Relaxed structures: Al4As3Sb

Biaxial strain was applied to Al4As3Sb in the (010) plane. Positive strain is tensile. Indices refer to the conventional cell of the ordered crystal (Cm). On the cubic axes of the simpler crystal in which As and Sb aren't told apart, (010) is of the type {110}. The atoms and the rest of the lattice relaxed, so that the only stress is the imposed one.

Al4As3Sb (Cm), relaxed in LDA (CP2K):
{"group": "Cm", "cell": {"a": 13.478, "b": 4.066, "c": 7.041, "beta": 100.06}, "sites": [["Al", "2a", 0.0026, 0, 0.9998], ["Al", "2a", 0.2522, 0.5, 0.2361], ["Al", "2a", 0.2558, 0, 0.7677], ["Al", "2a", 0.4895, 0, 0.4966], ["As", "2a", 0.1876, 0, 0.064], ["As", "2a", 0.4359, 0.5, 0.306], ["As", "2a", 0.4399, 0, 0.8182], ["Sb", "2a", 0.1865, 0.5, 0.5616]]}

Al4As3Sb (Cm), +1.5% biaxial strain in the (010) plane, relaxed in PBEsol (VASP):
{"group": "Cm", "cell": {"a": 13.808, "b": 4.067, "c": 7.214, "beta": 100.05}, "sites": [["Al", "2a", 0.0029, 0, 0.0009], ["Al", "2a", 0.2526, 0.5, 0.237], ["Al", "2a", 0.2565, 0, 0.7699], ["Al", "2a", 0.4897, 0, 0.4976], ["As", "2a", 0.1872, 0, 0.0625], ["As", "2a", 0.4354, 0.5, 0.3048], ["As", "2a", 0.4395, 0, 0.8171], ["Sb", "2a", 0.1861, 0.5, 0.5603]]}

Al4As3Sb (Cm), +1.5% biaxial strain in the (010) plane, relaxed in LDA (CP2K):
{"group": "Cm", "cell": {"a": 13.68, "b": 4.033, "c": 7.147, "beta": 100.06}, "sites": [["Al", "2a", 0.0028, 0, 0.0008], ["Al", "2a", 0.2525, 0.5, 0.2376], ["Al", "2a", 0.256, 0, 0.7687], ["Al", "2a", 0.4903, 0, 0.4978], ["As", "2a", 0.1873, 0, 0.0625], ["As", "2a", 0.4355, 0.5, 0.3052], ["As", "2a", 0.4393, 0, 0.8169], ["Sb", "2a", 0.1863, 0.5, 0.5606]]}

Al4As3Sb (Cm), +3% biaxial strain in the (010) plane, relaxed in PBEsol (VASP):
{"group": "Cm", "cell": {"a": 14.012, "b": 4.035, "c": 7.321, "beta": 100.05}, "sites": [["Al", "2a", 0.0031, 0, 0.0017], ["Al", "2a", 0.2529, 0.5, 0.2383], ["Al", "2a", 0.2567, 0, 0.7708], ["Al", "2a", 0.4904, 0, 0.4985], ["As", "2a", 0.187, 0, 0.0613], ["As", "2a", 0.435, 0.5, 0.3041], ["As", "2a", 0.439, 0, 0.816], ["Sb", "2a", 0.1859, 0.5, 0.5594]]}

Al4As3Sb (Cm), +3% biaxial strain in the (010) plane, relaxed in LDA (CP2K):
{"group": "Cm", "cell": {"a": 13.882, "b": 4.003, "c": 7.252, "beta": 100.06}, "sites": [["Al", "2a", 0.0029, 0, 0.0015], ["Al", "2a", 0.2528, 0.5, 0.2388], ["Al", "2a", 0.2562, 0, 0.7696], ["Al", "2a", 0.4909, 0, 0.4986], ["As", "2a", 0.1871, 0, 0.0613], ["As", "2a", 0.4351, 0.5, 0.3046], ["As", "2a", 0.4388, 0, 0.8159], ["Sb", "2a", 0.1861, 0.5, 0.5598]]}

Al4As3Sb (Cm), +4.5% biaxial strain in the (010) plane, relaxed in PBEsol (VASP):
{"group": "Cm", "cell": {"a": 14.216, "b": 4.009, "c": 7.427, "beta": 100.05}, "sites": [["Al", "2a", 0.0031, 0, 0.0021], ["Al", "2a", 0.2531, 0.5, 0.2393], ["Al", "2a", 0.2569, 0, 0.7715], ["Al", "2a", 0.491, 0, 0.4991], ["As", "2a", 0.1869, 0, 0.0603], ["As", "2a", 0.4347, 0.5, 0.3037], ["As", "2a", 0.4385, 0, 0.8151], ["Sb", "2a", 0.1858, 0.5, 0.5588]]}

Al4As3Sb (Cm), +4.5% biaxial strain in the (010) plane, relaxed in LDA (CP2K):
{"group": "Cm", "cell": {"a": 14.084, "b": 3.979, "c": 7.358, "beta": 100.06}, "sites": [["Al", "2a", 0.003, 0, 0.0019], ["Al", "2a", 0.253, 0.5, 0.2398], ["Al", "2a", 0.2564, 0, 0.7703], ["Al", "2a", 0.4914, 0, 0.4992], ["As", "2a", 0.187, 0, 0.0604], ["As", "2a", 0.4348, 0.5, 0.3042], ["As", "2a", 0.4384, 0, 0.8151], ["Sb", "2a", 0.186, 0.5, 0.5592]]}

Al4As3Sb (Cm), +4.5% biaxial strain in the (010) plane, other dimensions held, relaxed in PBEsol (VASP):
{"group": "Cm", "cell": {"a": 14.216, "b": 4.103, "c": 7.427, "beta": 100.05}, "sites": [["Al", "2a", 0.0028, 0, 0.0012], ["Al", "2a", 0.2528, 0.5, 0.2381], ["Al", "2a", 0.2564, 0, 0.7701], ["Al", "2a", 0.4907, 0, 0.4981], ["As", "2a", 0.1873, 0, 0.0614], ["As", "2a", 0.4349, 0.5, 0.3048], ["As", "2a", 0.4388, 0, 0.8162], ["Sb", "2a", 0.1863, 0.5, 0.5601]]}

Al4As3Sb (Cm), +4.5% biaxial strain in the (010) plane, other dimensions held, relaxed in LDA (CP2K):
{"group": "Cm", "cell": {"a": 14.084, "b": 4.066, "c": 7.358, "beta": 100.06}, "sites": [["Al", "2a", 0.0027, 0, 0.0011], ["Al", "2a", 0.2527, 0.5, 0.2387], ["Al", "2a", 0.2559, 0, 0.7689], ["Al", "2a", 0.4911, 0, 0.4984], ["As", "2a", 0.1875, 0, 0.0613], ["As", "2a", 0.435, 0.5, 0.3052], ["As", "2a", 0.4386, 0, 0.816], ["Sb", "2a", 0.1865, 0.5, 0.5604]]}
